Relaxed structures: NiWO4

The amount of Pd in NiWO4 was varied, by putting it in place of one Ni atom in cells of 48 and 24 atoms. In each cell the atoms and the lattice relaxed.

Pd substituting for Ni in NiWO4 (P2/c), 12.5% Pd, spin-polarized, not the ground state, relaxed in HSE06:
{"group": "C2", "cell": {"a": 13.516, "b": 11.402, "c": 9.277, "beta": 133.29}, "sites": [["Ni", "2a", 0, 0.4545, 0], ["Ni", "2b", 0, 0.455, 0.5], ["Ni", "2b", 0, 0.9546, 0.5], ["Ni", "4c", 0.2479, 0.295, 0.7479], ["Ni", "4c", 0.2492, 0.2952, 0.2492], ["O", "4c", 0.0742, 0.3126, 0.695], ["O", "4c", 0.076, 0.3137, 0.198], ["O", "4c", 0.0765, 0.8134, 0.6971], ["O", "4c", 0.0807, 0.8068, 0.2058], ["O", "4c", 0.0903, 0.5711, 0.733], ["O", "4c", 0.091, 0.0707, 0.7322], ["O", "4c", 0.0913, 0.5702, 0.2327], ["O", "4c", 0.0944, 0.0758, 0.2394], ["O", "4c", 0.1572, 0.179, 0.0147], ["O", "4c", 0.1574, 0.6781, 0.5181], ["O", "4c", 0.1583, 0.6796, 0.0162], ["O", "4c", 0.1595, 0.1798, 0.5189], ["O", "4c", 0.1733, 0.4387, 0.0554], ["O", "4c", 0.1737, 0.9373, 0.5519], ["O", "4c", 0.1748, 0.4384, 0.553], ["O", "4c", 0.1836, 0.9347, 0.0563], ["Pd", "2a", 0, 0.9533, 0], ["W", "4c", 0.0006, 0.7135, 0.7464], ["W", "4c", 0.0011, 0.2156, 0.2511], ["W", "4c", 0.2483, 0.5353, 0.496], ["W", "4c", 0.2489, 0.5367, 0.0035]]}

Pd substituting for Ni in NiWO4 (P2/c), 12.5% Pd, spin-polarized, not the ground state, relaxed in PBEsol:
{"group": "C2", "cell": {"a": 13.389, "b": 11.284, "c": 9.1, "beta": 132.79}, "sites": [["Ni", "2a", 0, 0.4516, 0], ["Ni", "2b", 0, 0.4513, 0.5], ["Ni", "2b", 0, 0.9516, 0.5], ["Ni", "4c", 0.2477, 0.2981, 0.7473], ["Ni", "4c", 0.2494, 0.2986, 0.2494], ["O", "4c", 0.0769, 0.3148, 0.6954], ["O", "4c", 0.0783, 0.3155, 0.1975], ["O", "4c", 0.079, 0.8155, 0.6968], ["O", "4c", 0.0835, 0.8084, 0.206], ["O", "4c", 0.0882, 0.5698, 0.7275], ["O", "4c", 0.0885, 0.0701, 0.7264], ["O", "4c", 0.0886, 0.5694, 0.2264], ["O", "4c", 0.0921, 0.0743, 0.233], ["O", "4c", 0.1597, 0.1799, 0.0208], ["O", "4c", 0.1598, 0.679, 0.5238], ["O", "4c", 0.1607, 0.6807, 0.0218], ["O", "4c", 0.1619, 0.1808, 0.5234], ["O", "4c", 0.1714, 0.4365, 0.0556], ["O", "4c", 0.1714, 0.9357, 0.5522], ["O", "4c", 0.1719, 0.4363, 0.5527], ["O", "4c", 0.1804, 0.9328, 0.0562], ["Pd", "2a", 0, 0.9501, 0], ["W", "4c", 0.0007, 0.2146, 0.2506], ["W", "4c", 0.001, 0.7124, 0.7464], ["W", "4c", 0.2476, 0.5365, 0.4952], ["W", "4c", 0.2492, 0.5382, 0.0036]]}

Pd substituting for Ni in NiWO4 (P2/c), 12.5% Pd, spin-polarized, not the ground state, relaxed in r2SCAN:
{"group": "C2", "cell": {"a": 13.472, "b": 11.375, "c": 9.214, "beta": 133.07}, "sites": [["Ni", "2a", 0, 0.2967, 0], ["Ni", "2b", 0, 0.2962, 0.5], ["Ni", "2b", 0, 0.7966, 0.5], ["Ni", "4c", 0.2478, 0.4538, 0.7479], ["Ni", "4c", 0.2492, 0.4536, 0.2492], ["O", "4c", 0.0754, 0.4361, 0.4555], ["O", "4c", 0.0773, 0.435, 0.9563], ["O", "4c", 0.0779, 0.9353, 0.4584], ["O", "4c", 0.0826, 0.9427, 0.9582], ["O", "4c", 0.0895, 0.1794, 0.4485], ["O", "4c", 0.09, 0.6796, 0.4506], ["O", "4c", 0.0902, 0.1802, 0.9507], ["O", "4c", 0.0941, 0.6741, 0.9505], ["O", "4c", 0.1579, 0.5708, 0.2986], ["O", "4c", 0.1581, 0.0716, 0.7954], ["O", "4c", 0.1592, 0.07, 0.2997], ["O", "4c", 0.1604, 0.5697, 0.7994], ["O", "4c", 0.1721, 0.3127, 0.2889], ["O", "4c", 0.1723, 0.8139, 0.7932], ["O", "4c", 0.1734, 0.3128, 0.7941], ["O", "4c", 0.1829, 0.8169, 0.3096], ["Pd", "2a", 0, 0.7975, 0], ["W", "4c", 0.0008, 0.0363, 0.2553], ["W", "4c", 0.0011, 0.534, 0.7511], ["W", "4c", 0.2479, 0.2149, 0.0005], ["W", "4c", 0.249, 0.2134, 0.4941]]}

Pd substituting for Ni in NiWO4 (P2/c), 12.5% Pd, spin-polarized, not the ground state, relaxed in r2SCAN+rVV10:
{"group": "C2", "cell": {"a": 13.412, "b": 11.339, "c": 9.17, "beta": 132.96}, "sites": [["Ni", "2a", 0, 0.2966, 0], ["Ni", "2b", 0, 0.2962, 0.5], ["Ni", "2b", 0, 0.7965, 0.5], ["Ni", "4c", 0.2478, 0.4538, 0.7478], ["Ni", "4c", 0.2493, 0.4536, 0.2492], ["O", "4c", 0.0758, 0.4355, 0.4559], ["O", "4c", 0.0777, 0.4344, 0.9567], ["O", "4c", 0.0783, 0.9347, 0.4588], ["O", "4c", 0.0831, 0.9423, 0.9588], ["O", "4c", 0.0894, 0.1792, 0.4491], ["O", "4c", 0.0896, 0.6793, 0.4508], ["O", "4c", 0.0898, 0.1799, 0.951], ["O", "4c", 0.094, 0.6737, 0.9514], ["O", "4c", 0.1582, 0.571, 0.2981], ["O", "4c", 0.1583, 0.0719, 0.7949], ["O", "4c", 0.1595, 0.0702, 0.2992], ["O", "4c", 0.1607, 0.57, 0.7989], ["O", "4c", 0.1718, 0.3132, 0.2886], ["O", "4c", 0.1719, 0.8144, 0.7928], ["O", "4c", 0.173, 0.3133, 0.7935], ["O", "4c", 0.1824, 0.8175, 0.309], ["Pd", "2a", 0, 0.7975, 0], ["W", "4c", 0.0009, 0.0362, 0.2553], ["W", "4c", 0.0012, 0.5339, 0.7511], ["W", "4c", 0.2479, 0.215, 0.0004], ["W", "4c", 0.249, 0.2135, 0.4943]]}

Pd substituting for Ni in NiWO4 (P2/c), 12.5% Pd, spin-polarized, not the ground state, relaxed in HISS:
{"group": "C2", "cell": {"a": 13.472, "b": 11.346, "c": 9.251, "beta": 133.27}, "sites": [["Ni", "2a", 0, 0.455, 0], ["Ni", "2b", 0, 0.4556, 0.5], ["Ni", "2b", 0, 0.9551, 0.5], ["Ni", "4c", 0.2479, 0.2945, 0.748], ["Ni", "4c", 0.2491, 0.2946, 0.249], ["O", "4c", 0.0737, 0.3125, 0.6949], ["O", "4c", 0.0756, 0.3134, 0.198], ["O", "4c", 0.0762, 0.8132, 0.6971], ["O", "4c", 0.0803, 0.8067, 0.2057], ["O", "4c", 0.0905, 0.5712, 0.7335], ["O", "4c", 0.0912, 0.0707, 0.7327], ["O", "4c", 0.0913, 0.5703, 0.233], ["O", "4c", 0.0947, 0.0759, 0.2403], ["O", "4c", 0.1571, 0.1788, 0.0142], ["O", "4c", 0.1573, 0.6781, 0.5176], ["O", "4c", 0.1582, 0.6796, 0.0157], ["O", "4c", 0.1594, 0.1798, 0.5188], ["O", "4c", 0.1736, 0.4389, 0.0555], ["O", "4c", 0.1741, 0.9374, 0.5521], ["O", "4c", 0.1752, 0.4386, 0.553], ["O", "4c", 0.1841, 0.9348, 0.0564], ["Pd", "2a", 0, 0.954, 0], ["W", "4c", 0.0005, 0.7137, 0.7465], ["W", "4c", 0.0012, 0.2156, 0.2514], ["W", "4c", 0.2483, 0.5353, 0.4959], ["W", "4c", 0.2489, 0.5366, 0.0034]]}

Pd substituting for Ni in NiWO4 (P2/c), 25% Pd, spin-polarized, not the ground state, relaxed in HSE06:
24
Lattice="4.6644 0 -4.9389 -4.6569 0 -4.9359 -4.6606 5.7285 0.0015" pbc="T T T"
W -2.324 1.857 -8.64
Ni -4.65 4.805 -8.599
O -1.139 0.747 -7.888
O -1.317 3.511 -7.731
O -3.32 2.307 -7.103
O -3.516 5.024 -6.885
Ni 0.005 0.928 -6.172
W -2.328 3.888 -6.172
O -5.796 5.024 -5.456
O -1.343 2.232 -5.286
O -1.149 4.951 -5.35
O -5.992 2.307 -5.237
O -3.351 3.458 -4.618
O 1.326 3.511 -4.613
O 1.148 0.747 -4.455
O -3.514 0.686 -4.354
W -2.328 1.851 -3.702
Ni -4.662 4.805 -3.742
O -1.141 0.686 -3.05
O -1.304 3.458 -2.787
O -3.312 2.232 -2.119
O -3.506 4.951 -2.055
Pd 0.001 0.892 -1.234
W -2.327 3.888 -1.233

Pd substituting for Ni in NiWO4 (P2/c), 25% Pd, spin-polarized, not the ground state, relaxed in PBEsol:
24
Lattice="4.5781 0 -4.9395 -4.5672 0 -4.9332 -4.5726 5.6629 0.0031" pbc="T T T"
W -2.277 1.844 -8.637
Ni -4.556 4.787 -8.596
O -1.088 0.715 -7.862
O -1.271 3.485 -7.759
O -3.284 2.257 -7.073
O -3.474 4.989 -6.911
Ni 0.007 0.875 -6.17
W -2.283 3.832 -6.174
O -5.657 4.989 -5.423
O -1.284 2.195 -5.304
O -5.848 2.257 -5.262
O -1.097 4.908 -5.322
O -3.318 3.434 -4.598
O 1.284 3.485 -4.582
O 1.102 0.715 -4.479
O -3.476 0.664 -4.375
W -2.282 1.856 -3.701
Ni -4.575 4.787 -3.738
O -1.089 0.664 -3.026
O -1.247 3.434 -2.803
O -3.28 2.195 -2.097
O -3.468 4.908 -2.08
Pd 0.001 0.846 -1.234
W -2.281 3.832 -1.228

Pd substituting for Ni in NiWO4 (P2/c), 25% Pd, spin-polarized, not the ground state, relaxed in r2SCAN:
24
Lattice="4.6286 0 -4.9406 -4.6293 0 -4.9451 -4.6289 5.7144 -0.0023" pbc="T T T"
W -2.315 1.849 -8.651
Ni -4.625 4.808 -8.608
O -1.128 0.731 -7.884
O -1.299 3.509 -7.75
O -3.316 2.3 -7.109
O -3.507 5.027 -6.907
Ni 0 0.909 -6.179
W -2.316 3.881 -6.182
O -5.752 5.027 -5.454
O -1.324 2.22 -5.302
O -5.942 2.3 -5.252
O -1.136 4.945 -5.336
O -3.349 3.453 -4.622
O 1.299 3.509 -4.607
O 1.127 0.731 -4.473
O -3.504 0.669 -4.367
Ni -4.634 4.808 -3.754
W -2.315 1.849 -3.708
O -1.126 0.669 -3.05
O -1.28 3.453 -2.795
O -3.306 2.22 -2.115
O -3.494 4.945 -2.08
Pd 0 0.88 -1.236
W -2.314 3.881 -1.234

Pd substituting for Ni in NiWO4 (P2/c), 25% Pd, spin-polarized, not the ground state, relaxed in r2SCAN+rVV10:
24
Lattice="4.6015 0 -4.9237 -4.6109 0 -4.9364 -4.6062 5.6963 -0.0064" pbc="T T T"
W -2.311 1.841 -8.631
Ni -4.611 4.792 -8.588
O -1.129 0.722 -7.86
O -1.292 3.495 -7.735
O -3.314 2.296 -7.092
O -3.496 5.018 -6.896
Ni -0.006 0.907 -6.163
W -2.309 3.87 -6.169
O -5.728 5.018 -5.442
O -1.315 2.215 -5.292
O -1.134 4.934 -5.318
O -5.91 2.296 -5.246
O -3.344 3.439 -4.611
O 1.281 3.495 -4.591
O 1.117 0.722 -4.465
O -3.491 0.66 -4.362
Ni -4.613 4.792 -3.75
W -2.307 1.843 -3.701
O -1.122 0.66 -3.04
O -1.269 3.439 -2.79
O -3.299 2.215 -2.109
O -3.48 4.934 -2.084
Pd -0.001 0.878 -1.233
W -2.304 3.87 -1.232

Pd substituting for Ni in NiWO4 (P2/c), 25% Pd, spin-polarized, not the ground state, relaxed in HISS:
24
Lattice="4.6543 0 -4.9267 -4.6421 0 -4.9192 -4.6482 5.7008 0.0038" pbc="T T T"
W -2.313 1.849 -8.613
Ni -4.633 4.776 -8.572
O -1.135 0.745 -7.869
O -1.311 3.494 -7.706
O -3.303 2.297 -7.083
O -3.5 4.997 -6.859
Ni 0.008 0.928 -6.154
W -2.319 3.869 -6.152
O -5.781 4.997 -5.441
O -1.341 2.221 -5.268
O -1.146 4.926 -5.339
O -5.978 2.297 -5.217
O -3.337 3.44 -4.604
O 1.326 3.494 -4.602
O 1.15 0.745 -4.438
O -3.5 0.684 -4.338
W -2.32 1.84 -3.69
Ni -4.648 4.776 -3.728
O -1.139 0.684 -3.043
O -1.302 3.44 -2.777
O -3.298 2.221 -2.112
O -3.493 4.926 -2.042
Pd 0.002 0.895 -1.231
W -2.32 3.869 -1.228
